Computed properties of VZrCN (P4/nmm)

This crystal was built from VTiCN (P4/nmm; itself made from TiN by substitution) by replacing Ti by Zr.

Method
Structure relaxed by PBEsol in our DFT code. Also run on that structure: the hybrid HSE06 (our DFT code) and the hybrid HISS+SOC (our DFT code). Relaxed separately: the machine-learned potential MACE-MPA-0.

Computing times, on virtual CPUs of a shared AMD EPYC server
Method | k-points | One run
PBEsol (our DFT code) | 14×14×5 | 37 s on 1 CPU
r2SCAN (our DFT code) | 14×14×5 | 54 s on 1 CPU
HSE06 (our DFT code) | 11×11×4 | 60 s on 4 CPUs
HISS+SOC (our DFT code) | 11×11×4 | 3.3 min on 16 CPUs
MACE-MPA-0 | n/a | under 1 s on 1 CPU
PBEsol+DMFT (w2dynamics) | 16×16×6 | not given
One run is the wall time to compute the 8-atom cell from scratch, at fixed geometry with those k-points, plus any analysis of its bands, orbitals and charges, which differs between methods. DMFT's k-points and times are for primitive cells, which can have fewer atoms, and one run covers its bands and all the iterations of its loop.

The formation energy's elemental references include diamond-cubic C. HSE06 tends to make a metal's bands too wide and its moments too large, so a GGA is often nearer to measurement. HISS+SOC tends to make a metal's bands too wide and its moments too large, so a GGA is often nearer to measurement. HISS is a doubly range-separated hybrid on PBE, with exact exchange only at middle range. The density of states is a broadened average over interpolated bands, and can be 20% or more from the value at the Fermi level itself.

Structure
The crystal is tetragonal (P4/nmm). Its primitive cell in extended XYZ format, in Å:
8
Lattice="3.087 0 0 0 3.087 0 0 0 8.8697" pbc="T T T"
C 0 1.544 3.447
C 1.544 0 5.423
N 1.544 0 1.119
N 0 1.544 7.751
Zr 1.544 0 7.606
Zr 0 1.544 1.263
V 1.544 0 3.475
V 0 1.544 5.395

Stability
At 0 K, PBEsol finds an imaginary vibration in a supercell of 256 atoms, which may only come from too few k-points, though PBEsol in the program VASP finds no imaginary vibration at the zone centre.

Properties
Property | Method and value
Formation energy (eV/atom) | PBEsol gives −1.121, MACE-MPA-0 gives −1.027
Volume per atom (Å³) | PBEsol gives 10.57, MACE-MPA-0 gives 10.96
Bulk modulus (GPa) | PBEsol gives 264, MACE-MPA-0 gives 261
Density of states at E_F (states/eV per atom) | PBEsol gives 0.47, HSE06 gives 0.31, HISS+SOC gives 0.28
Shear modulus (GPa) | PBEsol gives 161, MACE-MPA-0 gives 125
Debye temperature from elasticity (K) | PBEsol gives 744, MACE-MPA-0 gives 662
Highest phonon at Γ (cm⁻¹) | PBEsol gives 719, MACE-MPA-0 gives 643

It has no band gap in PBEsol, and the states at the Fermi level are mainly V d. It has none in HSE06 or HISS+SOC either. Dynamical mean-field theory (PBEsol+DMFT in w2dynamics; U = 5.8 eV and J = 0.64 eV on V d; a static U of 6 eV on N p) describes the paramagnet at 600 K. Such results depend on U and J, and some true Mott insulators stay metals. The paramagnet is a Fermi liquid. It has a mass enhancement of 1.3 and no large unscreened d moment.